Relaxed structures: Ba2IrAgC

One point defect at a time was put into Ba2IrAgC: C vacancy; Ir-on-Ag antisite. The perfect cell has 30 atoms. Its lattice was held, and the atoms relaxed.

Ba2IrAgC (P4/mmm), relaxed in LDA (SIESTA):
{"group": "P4/mmm", "cell": {"a": 5.685, "c": 3.828}, "sites": [["Ag", "1c", 0.5, 0.5, 0], ["Ba", "2e", 0, 0.5, 0.5], ["C", "1b", 0, 0, 0.5], ["Ir", "1a", 0, 0, 0]]}

A neutral C vacancy in Ba2IrAgC (P4/mmm), 30-atom cell, relaxed in r2SCAN (VASP):
{"group": "I4/mmm", "cell": {"a": 8.307, "c": 23.204}, "sites": [["Ag", "4d", 0, 0.5, 0.25], ["Ag", "8g", 0, 0.5, 0.0827], ["Ba", "8h", 0.2487, 0.2487, 0.5], ["Ba", "16m", 0.2491, 0.2491, 0.1666], ["C", "2a", 0, 0, 0], ["C", "4e", 0, 0, 0.168], ["C", "4e", 0, 0, 0.3337], ["Ir", "4e", 0, 0, 0.0832], ["Ir", "4e", 0, 0, 0.2513], ["Ir", "4e", 0, 0, 0.4139]]}

A neutral C vacancy in Ba2IrAgC (P4/mmm), 30-atom cell, relaxed in PBEsol (VASP):
{"group": "I4/mmm", "cell": {"a": 8.149, "c": 23.122}, "sites": [["Ag", "4d", 0, 0.5, 0.25], ["Ag", "8g", 0, 0.5, 0.0824], ["Ba", "8h", 0.2482, 0.2482, 0.5], ["Ba", "16m", 0.2491, 0.2491, 0.1665], ["C", "2a", 0, 0, 0], ["C", "4e", 0, 0, 0.1684], ["C", "4e", 0, 0, 0.335], ["Ir", "4e", 0, 0, 0.0836], ["Ir", "4e", 0, 0, 0.2521], ["Ir", "4e", 0, 0, 0.4157]]}

A neutral C vacancy in Ba2IrAgC (P4/mmm), 30-atom cell, relaxed in LDA (SIESTA):
{"group": "I4/mmm", "cell": {"a": 8.04, "c": 22.966}, "sites": [["Ag", "4d", 0, 0.5, 0.25], ["Ag", "8g", 0, 0.5, 0.0826], ["Ba", "8h", 0.2475, 0.2475, 0.5], ["Ba", "16m", 0.2491, 0.2491, 0.1665], ["C", "2a", 0, 0, 0], ["C", "4e", 0, 0, 0.1689], ["C", "4e", 0, 0, 0.336], ["Ir", "4e", 0, 0, 0.0838], ["Ir", "4e", 0, 0, 0.2528], ["Ir", "4e", 0, 0, 0.4169]]}

A neutral Ir-on-Ag antisite in Ba2IrAgC (P4/mmm), 30-atom cell, relaxed in r2SCAN (VASP):
{"group": "I4/mmm", "cell": {"a": 8.307, "c": 23.204}, "sites": [["Ag", "2b", 0, 0, 0.5], ["Ag", "4e", 0, 0, 0.1695], ["Ag", "4e", 0, 0, 0.3408], ["Ba", "8f", 0.25, 0.25, 0.25], ["Ba", "16m", 0.2366, 0.2366, 0.079], ["C", "4d", 0, 0.5, 0.25], ["C", "8g", 0, 0.5, 0.0838], ["Ir", "2a", 0, 0, 0], ["Ir", "4c", 0, 0.5, 0], ["Ir", "8g", 0, 0.5, 0.1665]]}

A neutral Ir-on-Ag antisite in Ba2IrAgC (P4/mmm), 30-atom cell, relaxed in PBEsol (VASP):
{"group": "I4/mmm", "cell": {"a": 8.149, "c": 23.122}, "sites": [["Ag", "2b", 0, 0, 0.5], ["Ag", "4e", 0, 0, 0.1691], ["Ag", "4e", 0, 0, 0.3402], ["Ba", "8f", 0.25, 0.25, 0.25], ["Ba", "16m", 0.2369, 0.2369, 0.0789], ["C", "4d", 0, 0.5, 0.25], ["C", "8g", 0, 0.5, 0.0837], ["Ir", "2a", 0, 0, 0], ["Ir", "4c", 0, 0.5, 0], ["Ir", "8g", 0, 0.5, 0.1665]]}

A neutral Ir-on-Ag antisite in Ba2IrAgC (P4/mmm), 30-atom cell, relaxed in LDA (SIESTA):
{"group": "I4/mmm", "cell": {"a": 8.04, "c": 22.966}, "sites": [["Ag", "2b", 0, 0, 0.5], ["Ag", "4e", 0, 0, 0.1686], ["Ag", "4e", 0, 0, 0.3388], ["Ba", "8f", 0.25, 0.25, 0.25], ["Ba", "16m", 0.2383, 0.2383, 0.0793], ["C", "4d", 0, 0.5, 0.25], ["C", "8g", 0, 0.5, 0.0837], ["Ir", "2a", 0, 0, 0], ["Ir", "4c", 0, 0.5, 0], ["Ir", "8g", 0, 0.5, 0.1666]]}
